Relaxed structures: Rh

Films of Rh with (001) faces were cut to different thicknesses. Each has the bulk's composition, and bare surfaces. The in-plane lattice was held at the bulk's, and all atoms relaxed.

The (001) surface of Rh (Fm-3m), 3.8 Å film, relaxed in PBEsol (GPAW):
2
Lattice="2.6807 0 0 0 2.6807 0 0 0 14.8961" pbc="T T F"
Rh 1.34 1.34 6.576
Rh 0 0 8.32

The (001) surface of Rh (Fm-3m), 9.5 Å film, relaxed in PBEsol (GPAW):
5
Lattice="2.6807 0 0 0 2.6807 0 0 0 20.5842" pbc="T T F"
Rh 1.34 1.34 6.566
Rh 0 0 8.378
Rh 1.34 1.34 10.292
Rh 0 0 12.206
Rh 1.34 1.34 14.018

The (001) surface of Rh (Fm-3m), 15.2 Å film, relaxed in PBEsol (GPAW):
8
Lattice="2.6807 0 0 0 2.6807 0 0 0 26.2724" pbc="T T F"
Rh 1.34 1.34 6.565
Rh 0 0 8.383
Rh 1.34 1.34 10.287
Rh 0 0 12.192
Rh 1.34 1.34 14.081
Rh 0 0 15.985
Rh 1.34 1.34 17.889
Rh 0 0 19.707

The (001) surface of Rh (Fm-3m), 20.9 Å film, relaxed in PBEsol (GPAW):
11
Lattice="2.6807 0 0 0 2.6807 0 0 0 31.9605" pbc="T T F"
Rh 1.34 1.34 6.564
Rh 0 0 8.383
Rh 1.34 1.34 10.285
Rh 0 0 12.19
Rh 1.34 1.34 14.084
Rh 0 0 15.98
Rh 1.34 1.34 17.876
Rh 0 0 19.77
Rh 1.34 1.34 21.676
Rh 0 0 23.577
Rh 1.34 1.34 25.396
